Relaxed structures: CaAg

Films of CaAg with (001) faces were cut to different thicknesses. Each has the bulk's composition, and bare surfaces. The in-plane lattice was held at the bulk's, and all atoms relaxed.

The (001) surface of CaAg (Cmcm), 4.7 Å film, relaxed in PBE (VASP):
4
Lattice="6.0432 0.0002 0 -1.4025 3.8707 0 0 0 15.3436" pbc="T T F"
Ca 1.458 0.528 6.545
Ag 4.465 1.618 6.581
Ag 0.176 2.253 8.762
Ca 3.183 3.343 8.799

The (001) surface of CaAg (Cmcm), 7.0 Å film, relaxed in PBE (VASP):
6
Lattice="6.0432 0.0002 0 -1.4025 3.8707 0 0 0 17.6871" pbc="T T F"
Ca 1.496 0.542 6.602
Ag 4.519 1.637 6.56
Ag 0.152 2.244 8.844
Ca 3.153 3.332 8.844
Ca 1.496 0.542 11.085
Ag 4.519 1.637 11.127

The (001) surface of CaAg (Cmcm), 9.4 Å film, relaxed in PBE (VASP):
8
Lattice="6.0432 0.0002 0 -1.4025 3.8707 0 0 0 20.0307" pbc="T T F"
Ca 1.452 0.526 6.607
Ag 4.461 1.616 6.583
Ag 0.094 2.224 8.827
Ca 3.121 3.32 8.878
Ca 1.519 0.551 11.153
Ag 4.546 1.647 11.203
Ag 0.18 2.255 13.447
Ca 3.188 3.345 13.424

The (001) surface of CaAg (Cmcm), 11.7 Å film, relaxed in PBE (VASP):
10
Lattice="6.0432 0.0002 0 -1.4025 3.8707 0 0 0 22.3743" pbc="T T F"
Ca 1.481 0.537 6.595
Ag 4.495 1.629 6.58
Ag 0.131 2.237 8.83
Ca 3.145 3.329 8.866
Ca 1.533 0.555 11.187
Ag 4.581 1.66 11.187
Ag 0.131 2.237 13.544
Ca 3.145 3.329 13.508
Ca 1.481 0.537 15.78
Ag 4.495 1.629 15.794
